Crystal record: Sb4Se3Te3 (P2/m)

The starting structure is that of Sb2Te3 (R-3m), with 1/2 of the Te replaced by Se in one ordered arrangement.

Method
VASP relaxed the cell in PBE+D3(BJ), with PBE PAW potentials (Se, Sb, Te), a 450 eV cutoff, Gaussian smearing of 0.02 eV. A copy was also relaxed with the machine-learned potential PET-OMAD-S+D3(BJ).

Computing times, on virtual CPUs of a shared server
Method | k-points | One run
PBE+D3(BJ) (VASP) | 6×4×3 | 4 min on 1 CPU
r2SCAN+D3(BJ) (VASP) | 6×4×3 | 4.6 min on 2 CPUs
HSEsol (VASP) | 4×2×2 | 10 min on 2 CPUs
PET-OMAD-S+D3(BJ) | n/a | under 1 s on 1 CPU
One run is the wall time to compute the 10-atom cell from scratch, at fixed geometry with those k-points, plus any analysis of its bands, orbitals and charges, which differs between methods.

A review of the runs doubts the band gap from HSEsol (VASP), as the step to a band edge, which was taken from another method's bands, may not hold here.

Structure
Monoclinic, P2/m (No. 10), with a = 7.184 Å, b = 4.152 Å, c = 9.947 Å, β = 103.3°
Se 1a (0, 0, 0), 2n (0.283, 1/2, 0.361)
Sb 2m (0.385, 0, 0.200), 2n (0.092, 1/2, 0.805)
Te 2m (0.215, 0, 0.628), 1e (1/2, 1/2, 0)

Sb has 3 Se at 2.82 to 3.01 and 3 Te at 2.99 to 3.12 Å.

Properties
Property | Method and value
Formation energy (eV/atom) | PBE+D3(BJ) gives −0.193, PET-OMAD-S+D3(BJ) gives −0.180
Volume per atom (Å³) | PBE+D3(BJ) gives 28.87, PET-OMAD-S+D3(BJ) gives 27.19
Bulk modulus (GPa) | PET-OMAD-S+D3(BJ) gives 49

It has no band gap in PBE+D3(BJ).

Stability
At 0 K, PET-OMAD-S+D3(BJ) finds no imaginary vibration in a supercell of 80 atoms.